Relaxed structures: HfPt6Si6

Hydrostatic pressure was applied to HfPt6Si6. The atoms and the lattice relaxed at each pressure.

HfPt6Si6 (P6/mmm), unstable to distortion according to a learned potential, relaxed in TPSS (VASP):
{"group": "P6/mmm", "cell": {"a": 5.487, "c": 7.744}, "sites": [["Hf", "1a", 0, 0, 0], ["Pt", "6i", 0, 0.5, 0.2502], ["Si", "2c", "1/3", "2/3", 0], ["Si", "2d", "1/3", "2/3", 0.5], ["Si", "2e", 0, 0, 0.3443]]}

HfPt6Si6 (P6/mmm), at 2.5 GPa, relaxed in PBEsol (VASP):
{"group": "P6/mmm", "cell": {"a": 5.43, "c": 7.703}, "sites": [["Hf", "1a", 0, 0, 0], ["Pt", "6i", 0, 0.5, 0.2504], ["Si", "2c", "1/3", "2/3", 0], ["Si", "2d", "1/3", "2/3", 0.5], ["Si", "2e", 0, 0, 0.3434]]}

HfPt6Si6 (P6/mmm), at 5 GPa, relaxed in PBEsol (VASP):
{"group": "P6/mmm", "cell": {"a": 5.404, "c": 7.686}, "sites": [["Hf", "1a", 0, 0, 0], ["Pt", "6i", 0, 0.5, 0.2505], ["Si", "2c", "1/3", "2/3", 0], ["Si", "2d", "1/3", "2/3", 0.5], ["Si", "2e", 0, 0, 0.3438]]}

HfPt6Si6 (P6/mmm), at 10 GPa, relaxed in PBEsol (VASP):
{"group": "P6/mmm", "cell": {"a": 5.357, "c": 7.656}, "sites": [["Hf", "1a", 0, 0, 0], ["Pt", "6i", 0, 0.5, 0.2506], ["Si", "2c", "1/3", "2/3", 0], ["Si", "2d", "1/3", "2/3", 0.5], ["Si", "2e", 0, 0, 0.3444]]}

HfPt6Si6 (P6/mmm), at 10 GPa, relaxed in TPSS (VASP):
{"group": "P6/mmm", "cell": {"a": 5.382, "c": 7.675}, "sites": [["Hf", "1a", 0, 0, 0], ["Pt", "6i", 0, 0.5, 0.2505], ["Si", "2c", "1/3", "2/3", 0], ["Si", "2d", "1/3", "2/3", 0.5], ["Si", "2e", 0, 0, 0.3455]]}
